CaLaGeSn (Amm2)

CaLaGeSn was built from CaLaGaSi (Amm2) by replacing Si by Sn, then replacing Ga by Ge.

Method
We optimised the atoms and lattice with plane-wave r2SCAN, keeping the symmetry. For comparison we relaxed it with the hybrid HSE06, PBEsol and the machine-learned potential PET-MAD-S 1.6.

Computing times, on virtual CPUs of a shared AMD EPYC server
Method | k-points | One run
r2SCAN | 8×8×8 | 64 s on 1 CPU
PBEsol | 8×8×8 | 28 s on 1 CPU
r2SCAN+SOC | 8×8×8 | 2.2 min on 1 CPU
HSE06 | 7×7×7 | 74 s on 4 CPUs
PET-MAD-S 1.6 | n/a | under 1 s on 1 CPU
One run is the wall time to compute the 4-atom cell from scratch, at fixed geometry with those k-points, plus any analysis of its bands, orbitals and charges, which differs between methods.

HSE06 tends to make a metal's bands too wide and its moments too large, so a GGA is often nearer to measurement. The density of states is a broadened average over interpolated bands, and can be 20% or more from the value at the Fermi level itself.

Structure
Orthorhombic, Amm2 (No. 38), with a = 4.252 Å, b = 4.721 Å, c = 11.417 Å
Sn 2a (0, 0, 0.2855)
Ca 2a (0, 0, 0.9952)
Ge 2b (1/2, 0, 0.4467)
La 2b (1/2, 0, 0.7186)

Properties
Property | Method and value
Formation energy (eV/atom) | r2SCAN gives −0.797, HSE06 gives −0.771, PBEsol gives −0.746, PET-MAD-S 1.6 gives −0.817
Volume per atom (Å³) | r2SCAN gives 28.65, HSE06 gives 28.58, PBEsol gives 27.66, PET-MAD-S 1.6 gives 28.75
Bulk modulus (GPa) | r2SCAN gives 55, HSE06 gives 55, PBEsol gives 56, PET-MAD-S 1.6 gives 50
Density of states at E_F (states/eV per atom) | r2SCAN gives 0.63, HSE06 gives 0.53, PBEsol gives 0.66
Shear modulus (GPa) | r2SCAN gives 34, HSE06 gives 35, PBEsol gives 33, PET-MAD-S 1.6 gives 30
Debye temperature from elasticity (K) | r2SCAN gives 272, HSE06 gives 277, PBEsol gives 266, PET-MAD-S 1.6 gives 256
Highest phonon at Γ (cm⁻¹) | HSE06 gives 189, PBEsol gives 188, PET-MAD-S 1.6 gives 183

It has no band gap in r2SCAN. It has none in HSE06 either.

Stability
At 0 K, PBEsol finds no imaginary vibration at the zone centre.